Relaxed structures: Hf2ZrGeO8

In Hf2ZrGeO8 at 1.5 GPa, every Ge atom was replaced by Si or Nb. Each began in the structure of Hf2ZrGeO8, and the atoms and the lattice relaxed at 1.5 GPa within its symmetry.

Hf2ZrGeO8 (P-4m2), at 1.5 GPa, relaxed in PBE (VASP):
{"group": "P-4m2", "cell": {"a": 3.533, "c": 10.63}, "sites": [["Ge", "1b", 0.5, 0.5, 0], ["Hf", "2e", 0, 0, 0.2485], ["O", "2g", 0, 0.5, 0.0833], ["O", "2g", 0, 0.5, 0.3416], ["O", "2g", 0, 0.5, 0.5956], ["O", "2g", 0, 0.5, 0.8425], ["Zr", "1c", 0.5, 0.5, 0.5]]}

Hf2ZrSiO8 (P-4m2), at 1.5 GPa, relaxed in PBE (VASP):
{"group": "P-4m2", "cell": {"a": 3.485, "c": 10.64}, "sites": [["Hf", "2e", 0, 0, 0.246], ["O", "2g", 0, 0.5, 0.0744], ["O", "2g", 0, 0.5, 0.3401], ["O", "2g", 0, 0.5, 0.5967], ["O", "2g", 0, 0.5, 0.8455], ["Si", "1b", 0.5, 0.5, 0], ["Zr", "1c", 0.5, 0.5, 0.5]]}

Hf2ZrNbO8 (P-4m2), at 1.5 GPa, relaxed in PBE (VASP):
{"group": "P-4m2", "cell": {"a": 3.584, "c": 10.354}, "sites": [["Hf", "2e", 0, 0, 0.2472], ["Nb", "1b", 0.5, 0.5, 0], ["O", "2g", 0, 0.5, 0.0951], ["O", "2g", 0, 0.5, 0.3458], ["O", "2g", 0, 0.5, 0.6007], ["O", "2g", 0, 0.5, 0.8517], ["Zr", "1c", 0.5, 0.5, 0.5]]}
